Relaxed structures: Sc2Ni4AlSi3

Shear strain was applied to Sc2Ni4AlSi3 between [110] and [001]. The strain is the decrease of the right angle between them, in hundredths of a radian. Indices refer to the conventional cell of the ordered crystal (P-4m2). Only the atoms relaxed in the strained cells.

Sc2Ni4AlSi3 (P-4m2), relaxed in r2SCAN (VASP):
{"group": "P-4m2", "cell": {"a": 3.809, "c": 9.592}, "sites": [["Al", "1c", 0.5, 0.5, 0.5], ["Ni", "1a", 0, 0, 0], ["Ni", "1b", 0.5, 0.5, 0], ["Ni", "2g", 0, 0.5, 0.6397], ["Sc", "2g", 0, 0.5, 0.2464], ["Si", "1d", 0, 0, 0.5], ["Si", "2g", 0, 0.5, 0.869]]}

Sc2Ni4AlSi3 (P-4m2), +1.12% shear strain between [110] and [001], relaxed in r2SCAN (VASP):
{"group": "C2", "cell": {"a": 5.386, "b": 5.386, "c": 9.592, "beta": 90.64}, "sites": [["Al", "2b", 0, 0.4998, 0.5], ["Ni", "2a", 0, 0.0015, 0], ["Ni", "2a", 0, 0.4992, 0], ["Ni", "4c", 0.2486, 0.7494, 0.3603], ["Sc", "4c", 0.2497, 0.7503, 0.7537], ["Si", "2b", 0, 0.9992, 0.5], ["Si", "4c", 0.2496, 0.2504, 0.869]]}

Sc2Ni4AlSi3 (P-4m2), +1.12% shear strain between [110] and [001], relaxed in PBEsol (VASP):
{"group": "C2", "cell": {"a": 5.365, "b": 5.365, "c": 9.574, "beta": 90.64}, "sites": [["Al", "2b", 0, 0.4998, 0.5], ["Ni", "2a", 0, 0.0016, 0], ["Ni", "2a", 0, 0.4992, 0], ["Ni", "4c", 0.2485, 0.7494, 0.3601], ["Sc", "4c", 0.2496, 0.7504, 0.7546], ["Si", "2b", 0, 0.9992, 0.5], ["Si", "4c", 0.2495, 0.2504, 0.8687]]}

Sc2Ni4AlSi3 (P-4m2), +2.25% shear strain between [110] and [001], relaxed in r2SCAN (VASP):
{"group": "C2", "cell": {"a": 5.387, "b": 5.386, "c": 9.593, "beta": 91.29}, "sites": [["Al", "2b", 0, 0.4996, 0.5], ["Ni", "2a", 0, 0.0031, 0], ["Ni", "2a", 0, 0.4983, 0], ["Ni", "4c", 0.2472, 0.7488, 0.3603], ["Sc", "4c", 0.2494, 0.7507, 0.7538], ["Si", "2b", 0, 0.9984, 0.5], ["Si", "4c", 0.2491, 0.2508, 0.869]]}

Sc2Ni4AlSi3 (P-4m2), +2.25% shear strain between [110] and [001], relaxed in PBEsol (VASP):
{"group": "C2", "cell": {"a": 5.365, "b": 5.365, "c": 9.575, "beta": 91.29}, "sites": [["Al", "2b", 0, 0.4995, 0.5], ["Ni", "2a", 0, 0.0032, 0], ["Ni", "2a", 0, 0.4984, 0], ["Ni", "4c", 0.247, 0.7488, 0.3601], ["Sc", "4c", 0.2492, 0.7507, 0.7547], ["Si", "2b", 0, 0.9983, 0.5], ["Si", "4c", 0.2489, 0.2509, 0.8687]]}

Sc2Ni4AlSi3 (P-4m2), +3.38% shear strain between [110] and [001], relaxed in r2SCAN (VASP):
{"group": "C2", "cell": {"a": 5.387, "b": 5.386, "c": 9.593, "beta": 91.94}, "sites": [["Al", "2b", 0, 0.4994, 0.5], ["Ni", "2a", 0, 0.0047, 0], ["Ni", "2a", 0, 0.4975, 0], ["Ni", "4c", 0.2458, 0.7482, 0.3602], ["Sc", "4c", 0.249, 0.751, 0.7538], ["Si", "2b", 0, 0.9975, 0.5], ["Si", "4c", 0.2487, 0.2513, 0.869]]}

Sc2Ni4AlSi3 (P-4m2), +3.38% shear strain between [110] and [001], relaxed in PBEsol (VASP):
{"group": "C2", "cell": {"a": 5.366, "b": 5.365, "c": 9.576, "beta": 91.94}, "sites": [["Al", "2b", 0, 0.4992, 0.5], ["Ni", "2a", 0, 0.0047, 0], ["Ni", "2a", 0, 0.4976, 0], ["Ni", "4c", 0.2455, 0.7481, 0.36], ["Sc", "4c", 0.2487, 0.7511, 0.7547], ["Si", "2b", 0, 0.9974, 0.5], ["Si", "4c", 0.2483, 0.2513, 0.8687]]}
